Relaxed structures: BiSbO2Te2

Hydrostatic pressure was applied to BiSbO2Te2. The atoms and the lattice relaxed at each pressure.

BiSbO2Te2 (Cmmm), at 1.5 GPa, relaxed in PBE:
{"group": "Cmmm", "cell": {"a": 7.324, "b": 11.896, "c": 3.306}, "sites": [["Bi", "2a", 0, 0, 0], ["O", "4g", 0.1873, 0.5, 0], ["Sb", "2c", 0, 0.5, 0.5], ["Te", "4j", 0, 0.2465, 0.5]]}

BiSbO2Te2 (Cmmm), at 3 GPa, relaxed in PBE:
{"group": "Cmmm", "cell": {"a": 7.294, "b": 11.773, "c": 3.287}, "sites": [["Bi", "2a", 0, 0, 0], ["O", "4g", 0.1875, 0.5, 0], ["Sb", "2c", 0, 0.5, 0.5], ["Te", "4j", 0, 0.2462, 0.5]]}

BiSbO2Te2 (Cmmm), at 4.5 GPa, relaxed in PBE:
{"group": "Cmmm", "cell": {"a": 7.267, "b": 11.662, "c": 3.269}, "sites": [["Bi", "2a", 0, 0, 0], ["O", "4g", 0.1877, 0.5, 0], ["Sb", "2c", 0, 0.5, 0.5], ["Te", "4j", 0, 0.2459, 0.5]]}

BiSbO2Te2 (Cmmm), at 6 GPa, relaxed in PBE:
{"group": "Cmmm", "cell": {"a": 7.242, "b": 11.561, "c": 3.251}, "sites": [["Bi", "2a", 0, 0, 0], ["O", "4g", 0.1879, 0.5, 0], ["Sb", "2c", 0, 0.5, 0.5], ["Te", "4j", 0, 0.2456, 0.5]]}
